Relaxed structures: AgInGeO4

Films of AgInGeO4 with (100) faces were cut to different thicknesses. Each has the bulk's composition, and bare surfaces. The in-plane lattice was held at the bulk's, and all atoms relaxed.

The (100) surface of AgInGeO4 (I-4), 5.4 Å film, relaxed in r2SCAN (VASP):
14
Lattice="7.7721 0 0 0 5.4405 0 0 0 18.0189" pbc="T T F"
O 3.265 0.889 6.699
O 0.974 4.315 6.706
Ge 1.977 0.095 7.477
Ag 3.445 2.715 7.743
In 0.463 3.036 8.165
O 0.811 1.092 8.406
O 2.664 4.482 8.84
O 6.55 3.679 9.179
O 4.697 1.628 9.613
In 4.349 5.124 9.854
Ag 7.332 0.005 10.276
Ge 5.863 2.626 10.542
O 7.152 1.831 11.32
O 4.86 3.846 11.313

The (100) surface of AgInGeO4 (I-4), 5.4 Å film, relaxed in PBEsol (VASP):
14
Lattice="7.7675 0 0 0 5.4033 0 0 0 18.0189" pbc="T T F"
O 3.132 1.003 6.574
O 0.959 4.296 6.697
Ge 1.98 0.108 7.466
Ag 3.372 2.699 7.729
In 0.536 2.966 8.134
O 0.811 1.027 8.491
O 2.803 4.486 8.771
O 6.686 3.619 9.248
O 4.695 1.675 9.528
In 4.419 5.139 9.885
Ag 7.256 0.002 10.29
Ge 5.864 2.594 10.553
O 4.843 3.809 11.322
O 7.015 1.698 11.445

The (100) surface of AgInGeO4 (I-4), 8.1 Å film, relaxed in r2SCAN (VASP):
21
Lattice="7.7721 0 0 0 5.4405 0 0 0 20.7208" pbc="T T F"
O 3.137 1.075 6.598
O 0.902 4.51 6.72
Ge 1.986 0.213 7.493
Ag 3.619 2.81 7.726
In 0.665 3.13 8.146
O 0.995 1.218 8.629
O 2.628 4.522 8.817
O 6.746 3.613 9.202
O 4.776 1.537 9.522
In 3.716 0 10.36
Ag 7.619 0 10.36
Ge 5.764 2.72 10.36
O 4.776 3.903 11.199
O 6.746 1.827 11.519
O 2.628 0.918 11.904
O 0.995 4.222 12.092
In 0.665 2.311 12.575
Ag 3.619 2.63 12.995
Ge 1.986 5.228 13.228
O 0.902 0.931 14.001
O 3.137 4.365 14.123

The (100) surface of AgInGeO4 (I-4), 8.1 Å film, relaxed in PBEsol (VASP):
21
Lattice="7.7675 0 0 0 5.4033 0 0 0 20.7208" pbc="T T F"
O 1.05 4.312 6.606
O 3.102 1.104 6.651
Ge 1.986 0.117 7.482
Ag 3.387 2.722 7.915
In 0.557 2.967 8
O 0.75 1.027 8.454
O 2.705 4.527 8.86
O 6.81 3.624 9.198
O 4.86 1.548 9.477
Ag 0.062 0 10.36
In 3.869 0 10.36
Ge 5.853 2.702 10.36
O 4.86 3.856 11.244
O 6.81 1.779 11.523
O 2.705 0.877 11.861
O 0.75 4.377 12.267
In 0.557 2.436 12.721
Ag 3.387 2.681 12.806
Ge 1.986 5.286 13.239
O 1.05 1.091 14.115
O 3.102 4.299 14.069

The (100) surface of AgInGeO4 (I-4), 10.8 Å film, relaxed in r2SCAN (VASP):
28
Lattice="7.7721 0 0 0 5.4405 0 0 0 23.4228" pbc="T T F"
O 3.161 0.996 6.556
O 0.882 4.438 6.723
Ge 1.982 0.159 7.437
Ag 3.634 2.738 7.677
In 0.699 3.116 8.225
O 1.015 1.172 8.584
O 2.656 4.466 8.76
O 4.905 1.499 9.443
O 6.84 3.621 9.352
In 3.794 5.414 10.245
Ag 7.696 0.132 10.393
Ge 5.78 2.686 10.398
O 4.726 3.85 11.194
O 6.636 1.814 11.668
O 2.75 0.906 11.754
O 0.839 4.311 12.228
Ge 1.894 0.035 13.025
Ag 3.81 2.588 13.03
In 7.68 2.747 13.177
O 1.019 1.222 13.979
O 2.954 4.539 14.071
O 6.542 3.694 14.663
O 4.901 1.548 14.839
In 4.585 5.045 15.198
Ag 7.52 5.422 15.746
Ge 5.868 2.561 15.985
O 4.768 3.723 16.7
O 7.047 1.724 16.866

The (100) surface of AgInGeO4 (I-4), 10.8 Å film, relaxed in PBEsol (VASP):
28
Lattice="7.7675 0 0 0 5.4033 0 0 0 23.4228" pbc="T T F"
O 3.126 1.061 6.586
O 0.944 4.368 6.675
Ge 1.979 0.151 7.457
Ag 3.457 2.717 7.792
In 0.636 3.05 8.156
O 0.882 1.101 8.551
O 2.702 4.481 8.792
O 6.829 3.64 9.315
O 4.907 1.514 9.416
In 3.853 5.392 10.283
Ag 7.766 0.095 10.407
Ge 5.814 2.671 10.384
O 4.778 3.826 11.234
O 6.701 1.775 11.623
O 2.817 0.926 11.8
O 0.894 4.279 12.188
Ge 1.93 0.031 13.039
Ag 3.882 2.607 13.016
In 7.736 2.713 13.14
O 1.023 1.187 14.006
O 2.945 4.465 14.108
O 6.586 3.624 14.631
O 4.766 1.601 14.871
In 4.52 5.055 15.267
Ag 7.341 5.388 15.63
Ge 5.862 2.551 15.966
O 4.828 3.737 16.748
O 7.009 1.64 16.837

The (100) surface of AgInGeO4 (I-4), 13.5 Å film, relaxed in r2SCAN (VASP):
35
Lattice="7.7721 0 0 0 5.4405 0 0 0 26.1247" pbc="T T F"
O 3.173 1.016 6.544
O 0.906 4.461 6.709
Ge 2.006 0.175 7.436
Ag 3.645 2.764 7.661
In 0.7 3.124 8.191
O 1.038 1.191 8.582
O 2.663 4.482 8.765
O 6.794 3.619 9.26
O 4.871 1.479 9.428
Ag 7.709 0.07 10.348
Ge 5.775 2.673 10.338
In 3.778 5.41 10.283
O 4.738 3.825 11.174
O 6.708 1.807 11.556
O 2.846 0.898 11.87
O 0.97 4.27 12.144
Ge 1.916 0 13.062
Ag 3.871 2.72 13.062
In 7.756 2.72 13.062
O 0.97 1.17 13.981
O 2.846 4.542 14.255
O 6.708 3.634 14.569
O 4.738 1.615 14.951
In 3.778 0.03 15.842
Ge 5.775 2.767 15.786
Ag 7.709 5.37 15.777
O 4.871 3.962 16.697
O 6.794 1.821 16.865
O 2.663 0.958 17.36
O 1.038 4.249 17.543
In 0.7 2.316 17.933
Ag 3.645 2.676 18.464
Ge 2.006 5.266 18.688
O 0.906 0.979 19.416
O 3.173 4.424 19.58

The (100) surface of AgInGeO4 (I-4), 13.5 Å film, relaxed in PBEsol (VASP):
35
Lattice="7.7675 0 0 0 5.4033 0 0 0 26.1247" pbc="T T F"
O 3.137 1.09 6.591
O 0.951 4.407 6.682
Ge 1.992 0.183 7.468
Ag 3.464 2.749 7.795
In 0.634 3.082 8.155
O 0.901 1.138 8.564
O 2.697 4.503 8.807
O 6.771 3.651 9.254
O 4.878 1.498 9.414
Ge 5.8 2.664 10.349
In 3.841 5.388 10.321
Ag 0.021 0.046 10.374
O 4.776 3.803 11.235
O 6.755 1.771 11.538
O 2.875 0.924 11.885
O 0.991 4.243 12.126
Ge 1.942 0 13.062
Ag 3.893 2.702 13.062
In 7.765 2.702 13.062
O 0.991 1.16 13.998
O 2.875 4.479 14.24
O 6.755 3.632 14.587
O 4.776 1.601 14.889
In 3.841 0.015 15.804
Ge 5.8 2.739 15.776
Ag 0.021 5.357 15.751
O 4.878 3.905 16.711
O 6.771 1.752 16.871
O 2.697 0.9 17.318
O 0.901 4.265 17.56
In 0.634 2.321 17.97
Ag 3.464 2.655 18.329
Ge 1.992 5.22 18.657
O 0.951 0.996 19.443
O 3.137 4.313 19.534
